Relaxed structures: LaCuO2

In LaCuO2, one Cu atom in 8 was replaced by P, V or Cr. All runs used one cell of 32 atoms, in which the atoms and the lattice relaxed.

P substituting for Cu in LaCuO2 (R-3m), 1 in 8, relaxed in HSE06:
32
Lattice="-3.8481 -6.6795 -0.0234 -3.8481 6.6795 0.0234 3.8481 -2.2656 -11.0248" pbc="T T T"
La 0 -8.817 -11.005
O 0 -6.636 -10.099
O -1.983 -3.384 -10.082
O 1.983 -3.384 -10.082
O 0 0.091 -10.09
Cu 0 -6.619 -8.294
Cu -1.916 -3.37 -8.27
Cu 1.916 -3.37 -8.27
Cu 0 0.035 -8.286
O -1.862 -3.33 -6.464
O -3.848 0.027 -6.47
O 0 -0.039 -6.481
O -1.986 3.349 -6.441
La -3.848 -4.475 -5.472
La -5.747 -1.084 -5.491
La -1.949 -1.084 -5.491
La -3.848 2.173 -5.315
O -3.848 -2.226 -4.573
O -1.921 -5.562 -4.47
O -1.927 1.117 -4.446
O 0 -2.277 -4.156
Cu -3.848 -2.073 -2.792
P 0 -1.406 -2.789
Cu -6.193 0.212 -2.71
Cu -1.503 0.212 -2.71
O -3.848 4.251 -1.516
O -3.848 -2.141 -1.005
O -5.764 1.177 -1.031
O -1.932 1.177 -1.031
La -1.937 -3.323 -0.152
La -1.911 3.356 -0.128
La -3.848 0.075 -0.037

P substituting for Cu in LaCuO2 (R-3m), 1 in 8, relaxed in PBEsol:
32
Lattice="-3.8336 -6.6536 -0.0247 -3.8336 6.6536 0.0247 3.8336 -2.2596 -10.8258" pbc="T T T"
La 0 -8.794 -10.812
O 0 -6.604 -9.948
O -1.975 -3.38 -9.903
O 1.975 -3.38 -9.903
O 0 0.105 -9.922
Cu 0 -6.574 -8.163
Cu -1.925 -3.389 -8.111
Cu 0 0.08 -8.138
Cu -1.909 3.265 -8.086
O -3.834 0.041 -6.358
O 0 -0.005 -6.353
O -1.867 -3.348 -6.323
O -1.967 3.306 -6.298
La -1.895 -7.737 -5.443
La -1.939 -1.083 -5.418
La -3.834 -4.462 -5.321
La -3.834 2.155 -5.202
O -3.834 -2.195 -4.503
O -1.904 -5.557 -4.348
O -1.93 1.096 -4.323
O 0 -2.265 -4.122
Cu -3.834 -1.929 -2.746
P 0 -1.401 -2.742
Cu -6.153 0.151 -2.65
Cu -1.514 0.151 -2.65
O -3.834 4.184 -1.499
O -3.834 -2.106 -0.979
O -5.736 1.17 -1.036
O -1.931 1.17 -1.036
La -1.93 -3.304 -0.17
La -1.904 3.35 -0.146
La -3.834 0.08 -0.011

P substituting for Cu in LaCuO2 (R-3m), 1 in 8, relaxed in r2SCAN:
32
Lattice="-3.8646 -6.7049 -0.024 -3.8646 6.7049 0.024 3.8646 -2.2757 -10.9059" pbc="T T T"
La 0 -8.856 -10.866
O 0 -6.648 -10.008
O -1.99 -3.406 -9.97
O 1.99 -3.406 -9.97
O 0 0.109 -9.995
Cu 0 -6.617 -8.217
Cu -1.927 -3.407 -8.171
Cu 0 0.069 -8.205
Cu -1.938 3.298 -8.147
O -1.869 -3.367 -6.377
O -3.865 0.048 -6.406
O 0 -0.012 -6.413
O -1.995 3.338 -6.353
La -1.91 -7.793 -5.486
La -1.955 -1.088 -5.462
La -3.865 -4.495 -5.371
La -3.865 2.175 -5.217
O -3.865 -2.213 -4.538
O -1.927 -5.598 -4.378
O -1.937 1.107 -4.354
O 0 -2.272 -4.134
Cu -3.865 -2.008 -2.772
P 0 -1.409 -2.761
Cu -6.223 0.155 -2.663
Cu -1.506 0.155 -2.663
O -3.865 4.232 -1.522
O -3.865 -2.125 -0.997
O -5.785 1.179 -1.047
O -1.944 1.179 -1.047
La -1.945 -3.33 -0.18
La -1.919 3.375 -0.156
La -3.865 0.082 -0.022

P substituting for Cu in LaCuO2 (R-3m), 1 in 8, relaxed in r2SCAN+rVV10:
32
Lattice="-3.8523 -6.6817 -0.0228 -3.8523 6.6817 0.0228 3.8523 -2.2659 -10.8603" pbc="T T T"
La 0 -2.181 -10.853
La 0 -8.827 -10.819
O 0 -6.619 -9.98
O 0 0.128 -9.957
O -1.989 -3.401 -9.924
O 1.989 -3.401 -9.924
Cu 0 -6.578 -8.193
Cu 0 0.097 -8.171
Cu -1.927 -3.409 -8.129
Cu -1.926 3.273 -8.106
O 0 0.011 -6.384
O -3.852 0.061 -6.387
O -1.868 -3.362 -6.339
O -1.984 3.32 -6.316
La -1.905 -7.762 -5.48
La -1.947 -1.081 -5.457
La -3.852 -4.475 -5.316
La -3.852 2.168 -5.18
O -3.852 -2.187 -4.523
O -1.917 -5.581 -4.34
O -1.935 1.1 -4.317
O 0 -2.255 -4.141
Cu -3.852 -1.97 -2.761
P 0 -1.414 -2.755
Cu -6.191 0.132 -2.647
Cu -1.514 0.132 -2.647
O -3.852 4.176 -1.545
O -3.852 -2.101 -0.991
O -5.761 1.166 -1.041
O -1.944 1.166 -1.041
La -1.939 -3.316 -0.198
La -1.913 3.366 -0.175

V substituting for Cu in LaCuO2 (R-3m), 1 in 8, spin-polarized, relaxed in HSE06:
{"group": "R-3m", "cell": {"a": 7.697, "c": 34.017}, "sites": [["Cu", "3a", 0, 0, 0], ["Cu", "9d", 0, 0.5, 0.5], ["Cu", "9e", 0, 0.5, 0], ["La", "6c", 0, 0, 0.2493], ["La", "18h", 0.0037, 0.5019, 0.7495], ["O", "6c", 0, 0, 0.053], ["O", "6c", 0, 0, 0.4472], ["O", "18h", 0.0005, 0.5002, 0.0532], ["O", "18h", 0.0018, 0.5009, 0.5537], ["V", "3b", 0, 0, 0.5]]}

V substituting for Cu in LaCuO2 (R-3m), 1 in 8, spin-polarized, relaxed in PBEsol:
{"group": "R-3m", "cell": {"a": 7.676, "c": 33.429}, "sites": [["Cu", "3b", 0, 0, 0.5], ["Cu", "9d", 0, 0.5, 0.5], ["Cu", "9e", 0, 0.5, 0], ["La", "6c", 0, 0, 0.2509], ["La", "18h", 0.004, 0.502, 0.2495], ["O", "6c", 0, 0, 0.0531], ["O", "6c", 0, 0, 0.4467], ["O", "18h", 0.0001, 0.5001, 0.5535], ["O", "18h", 0.0023, 0.5011, 0.054], ["V", "3a", 0, 0, 0]]}

V substituting for Cu in LaCuO2 (R-3m), 1 in 8, spin-polarized, relaxed in r2SCAN:
{"group": "R-3m", "cell": {"a": 7.733, "c": 33.737}, "sites": [["Cu", "3b", 0, 0, 0.5], ["Cu", "9d", 0, 0.5, 0.5], ["Cu", "9e", 0, 0.5, 0], ["La", "6c", 0, 0, 0.2509], ["La", "18h", 0.0037, 0.5019, 0.2494], ["O", "6c", 0, 0, 0.0532], ["O", "6c", 0, 0, 0.447], ["O", "18h", 0.0003, 0.5001, 0.4467], ["O", "18h", 0.0024, 0.5012, 0.0537], ["V", "3a", 0, 0, 0]]}

V substituting for Cu in LaCuO2 (R-3m), 1 in 8, spin-polarized, relaxed in r2SCAN+rVV10:
{"group": "R-3m", "cell": {"a": 7.706, "c": 33.65}, "sites": [["Cu", "3a", 0, 0, 0], ["Cu", "9d", 0, 0.5, 0.5], ["Cu", "9e", 0, 0.5, 0], ["La", "6c", 0, 0, 0.249], ["La", "18h", 0.0036, 0.5018, 0.7494], ["O", "6c", 0, 0, 0.053], ["O", "6c", 0, 0, 0.4467], ["O", "18h", 0.0005, 0.5002, 0.9467], ["O", "18h", 0.0025, 0.5013, 0.5537], ["V", "3b", 0, 0, 0.5]]}

Cr substituting for Cu in LaCuO2 (R-3m), 1 in 8, spin-polarized, relaxed in HSE06:
{"group": "R-3m", "cell": {"a": 7.659, "c": 34.371}, "sites": [["Cr", "3a", 0, 0, 0], ["Cu", "3b", 0, 0, 0.5], ["Cu", "9d", 0, 0.5, 0.5], ["Cu", "9e", 0, 0.5, 0], ["La", "6c", 0, 0, 0.2509], ["La", "18h", 0.0006, 0.5003, 0.2488], ["O", "6c", 0, 0, 0.0562], ["O", "6c", 0, 0, 0.4476], ["O", "18h", 0.0025, 0.5012, 0.0529], ["O", "18h", 0.0041, 0.502, 0.4473]]}

Cr substituting for Cu in LaCuO2 (R-3m), 1 in 8, spin-polarized, relaxed in PBEsol:
{"group": "R-3m", "cell": {"a": 7.635, "c": 33.809}, "sites": [["Cr", "3a", 0, 0, 0], ["Cu", "3b", 0, 0, 0.5], ["Cu", "9d", 0, 0.5, 0.5], ["Cu", "9e", 0, 0.5, 0], ["La", "6c", 0, 0, 0.2511], ["La", "18h", 0.0005, 0.5003, 0.2487], ["O", "6c", 0, 0, 0.0564], ["O", "6c", 0, 0, 0.4473], ["O", "18h", 0.0031, 0.5015, 0.0531], ["O", "18h", 0.0047, 0.5023, 0.4471]]}

Cr substituting for Cu in LaCuO2 (R-3m), 1 in 8, spin-polarized, relaxed in r2SCAN:
{"group": "R-3m", "cell": {"a": 7.692, "c": 34.11}, "sites": [["Cr", "3a", 0, 0, 0], ["Cu", "3b", 0, 0, 0.5], ["Cu", "9d", 0, 0.5, 0.5], ["Cu", "9e", 0, 0.5, 0], ["La", "6c", 0, 0, 0.2512], ["La", "18h", 0.0005, 0.5003, 0.2486], ["O", "6c", 0, 0, 0.0565], ["O", "6c", 0, 0, 0.4476], ["O", "18h", 0.0033, 0.5017, 0.0529], ["O", "18h", 0.0052, 0.5026, 0.4473]]}

Cr substituting for Cu in LaCuO2 (R-3m), 1 in 8, spin-polarized, relaxed in r2SCAN+rVV10:
{"group": "R-3m", "cell": {"a": 7.664, "c": 34.023}, "sites": [["Cr", "3b", 0, 0, 0.5], ["Cu", "3a", 0, 0, 0], ["Cu", "9d", 0, 0.5, 0.5], ["Cu", "9e", 0, 0.5, 0], ["La", "6c", 0, 0, 0.2486], ["La", "18h", 0.0005, 0.5003, 0.7486], ["O", "6c", 0, 0, 0.0524], ["O", "6c", 0, 0, 0.4434], ["O", "18h", 0.0037, 0.5018, 0.5529], ["O", "18h", 0.0055, 0.5028, 0.9473]]}
